Trigonal ZnSiSe3 from first principles

This crystal was built from ZnGeO3 (R-3) by replacing O by Se, then replacing Ge by Si.

r2SCAN+D3(BJ): meta-GGA DFT (our DFT code), gave the structure
HSE06+D3(BJ): hybrid DFT (our DFT code), relaxed for itself
rVV10: plane-wave DFT (our DFT code), relaxed for itself

Computing times, on virtual CPUs of a shared AMD EPYC server
Method | k-points | One run
r2SCAN+D3(BJ) (our DFT code) | 7×7×7 | 1.7 min on 1 CPU
rVV10 (our DFT code) | 7×7×7 | 79 s on 1 CPU
r2SCAN+rVV10 (VASP) | 7×7×7 | not given
TASK (VASP) | 7×7×7 | not given
HSEsol (VASP) | 4×4×4 | not given
HSE06+D3(BJ) (our DFT code) | 3×3×3 | 56 s on 1 CPU
One run is the wall time to compute the 10-atom cell from scratch, at fixed geometry with those k-points, plus any analysis of its bands, orbitals and charges, which differs between methods. Semilocal runs correct the energies, forces and stresses of HSE06+D3(BJ) (our DFT code) for a coarse k-mesh, and a single run's time leaves them out.

HSE06+D3(BJ) (our DFT code): In tests on layered crystals, this functional made a layer's own lattice about 1% too small, and put the layers about 3% too close. The HSE06+D3(BJ) k-mesh is coarse, which can put its gap about 0.05 eV off.

The crystal is trigonal (R-3). Its primitive cell in extended XYZ format, in Å:
10
Lattice="3.1482 1.8176 6.2007 -3.1482 1.8176 6.2007 0 -3.6353 6.2007" pbc="T T T"
Se -0.782 1.838 7.674
Se 0.782 -1.838 10.928
Se 1.983 -0.242 7.674
Se -1.983 0.242 10.928
Se -1.201 -1.596 7.674
Se 1.201 1.596 10.928
Zn 0 0 17.067
Zn 0 0 1.535
Si 0 0 12.384
Si 0 0 6.219

Band gap (eV): r2SCAN+D3(BJ) gives 1.26, HSE06+D3(BJ) gives 1.52, rVV10 gives 0.33
Formation energy (eV/atom): r2SCAN+D3(BJ) gives −0.450, HSE06+D3(BJ) gives −0.477, rVV10 gives −0.314
Volume per atom (Å³): r2SCAN+D3(BJ) gives 21.29, HSE06+D3(BJ) gives 20.14, rVV10 gives 22.46
Bulk modulus (GPa): rVV10 gives 43
Harmonic-mean electron mass (m_e): HSE06+D3(BJ) gives 0.392, rVV10 gives 0.061
Harmonic-mean hole mass (m_e): r2SCAN+D3(BJ) gives 0.37, HSE06+D3(BJ) gives 0.53, rVV10 gives 0.34

In r2SCAN+D3(BJ) the gap is indirect; the valence edge is mainly Se p. TASK in the program VASP disagrees on the harmonic-mean electron mass, giving 0.501 m_e.

At 0 K, r2SCAN+D3(BJ) finds no imaginary vibration at the zone centre.